Relaxed structures: MgSiP2

A uniaxial stress strained MgSiP2 along [100]. Positive strain is tensile. The atoms and the rest of the lattice relaxed, so that the only stress is the imposed one.

MgSiP2 (I-42d), relaxed in MS-PBEl (VASP):
{"group": "I-42d", "cell": {"a": 5.744, "c": 10.243}, "sites": [["Mg", "4a", 0, 0, 0], ["P", "8d", 0.2061, 0.75, 0.625], ["Si", "4b", 0, 0, 0.5]]}

MgSiP2 (I-42d), +1% uniaxial strain along [100], relaxed in r2SCAN (VASP):
{"group": "I2_12_12_1", "cell": {"a": 5.711, "b": 5.77, "c": 10.112}, "sites": [["Mg", "4c", 0, 0.25, 0.6246], ["P", "4a", 0.2073, 0.5, 0.25], ["P", "4b", 0.25, 0.0436, 0], ["Si", "4c", 0, 0.25, 0.1253]]}

MgSiP2 (I-42d), +1% uniaxial strain along [100], relaxed in MS-PBEl (VASP):
{"group": "I2_12_12_1", "cell": {"a": 5.74, "b": 5.801, "c": 10.174}, "sites": [["Mg", "4c", 0, 0.25, 0.6246], ["P", "4a", 0.2062, 0.5, 0.25], ["P", "4b", 0.25, 0.0447, 0], ["Si", "4c", 0, 0.25, 0.1253]]}

MgSiP2 (I-42d), +2% uniaxial strain along [100], relaxed in r2SCAN (VASP):
{"group": "I2_12_12_1", "cell": {"a": 5.71, "b": 5.828, "c": 10.038}, "sites": [["Mg", "4c", 0, 0.25, 0.6242], ["P", "4a", 0.2073, 0.5, 0.25], ["P", "4b", 0.25, 0.0444, 0], ["Si", "4c", 0, 0.25, 0.1255]]}

MgSiP2 (I-42d), +2% uniaxial strain along [100], relaxed in PBEsol (VASP):
{"group": "I2_12_12_1", "cell": {"a": 5.739, "b": 5.849, "c": 9.901}, "sites": [["Mg", "4c", 0, 0.25, 0.6241], ["P", "4a", 0.2075, 0.5, 0.25], ["P", "4b", 0.25, 0.0443, 0], ["Si", "4c", 0, 0.25, 0.1255]]}

MgSiP2 (I-42d), +2% uniaxial strain along [100], relaxed in MS-PBEl (VASP):
{"group": "I2_12_12_1", "cell": {"a": 5.738, "b": 5.858, "c": 10.102}, "sites": [["Mg", "4c", 0, 0.25, 0.6241], ["P", "4a", 0.2062, 0.5, 0.25], ["P", "4b", 0.25, 0.0456, 0], ["Si", "4c", 0, 0.25, 0.1255]]}

MgSiP2 (I-42d), +3% uniaxial strain along [100], relaxed in r2SCAN (VASP):
{"group": "I2_12_12_1", "cell": {"a": 5.711, "b": 5.885, "c": 9.961}, "sites": [["Mg", "4c", 0, 0.25, 0.6238], ["P", "4a", 0.2073, 0.5, 0.25], ["P", "4b", 0.25, 0.0453, 0], ["Si", "4c", 0, 0.25, 0.1257]]}

MgSiP2 (I-42d), +3% uniaxial strain along [100], relaxed in PBEsol (VASP):
{"group": "I2_12_12_1", "cell": {"a": 5.746, "b": 5.907, "c": 9.804}, "sites": [["Mg", "4c", 0, 0.25, 0.6237], ["P", "4a", 0.2074, 0.5, 0.25], ["P", "4b", 0.25, 0.0451, 0], ["Si", "4c", 0, 0.25, 0.1258]]}

MgSiP2 (I-42d), +3% uniaxial strain along [100], relaxed in MS-PBEl (VASP):
{"group": "I2_12_12_1", "cell": {"a": 5.739, "b": 5.916, "c": 10.027}, "sites": [["Mg", "4c", 0, 0.25, 0.6238], ["P", "4a", 0.2061, 0.5, 0.25], ["P", "4b", 0.25, 0.0464, 0], ["Si", "4c", 0, 0.25, 0.1257]]}

MgSiP2 (I-42d), +3% uniaxial strain along [100], other dimensions held, relaxed in r2SCAN (VASP):
{"group": "I2_12_12_1", "cell": {"a": 5.713, "b": 5.885, "c": 10.184}, "sites": [["Mg", "4c", 0, 0.25, 0.624], ["P", "4a", 0.2068, 0.5, 0.25], ["P", "4b", 0.25, 0.0456, 0], ["Si", "4c", 0, 0.25, 0.1256]]}

MgSiP2 (I-42d), +3% uniaxial strain along [100], other dimensions held, relaxed in PBEsol (VASP):
{"group": "I2_12_12_1", "cell": {"a": 5.735, "b": 5.907, "c": 10.076}, "sites": [["Mg", "4c", 0, 0.25, 0.6238], ["P", "4a", 0.207, 0.5, 0.25], ["P", "4b", 0.25, 0.0456, 0], ["Si", "4c", 0, 0.25, 0.1257]]}

MgSiP2 (I-42d), +3% uniaxial strain along [100], other dimensions held, relaxed in MS-PBEl (VASP):
{"group": "I2_12_12_1", "cell": {"a": 5.743, "b": 5.916, "c": 10.245}, "sites": [["Mg", "4c", 0, 0.25, 0.6239], ["P", "4a", 0.2057, 0.5, 0.25], ["P", "4b", 0.25, 0.0467, 0], ["Si", "4c", 0, 0.25, 0.1256]]}
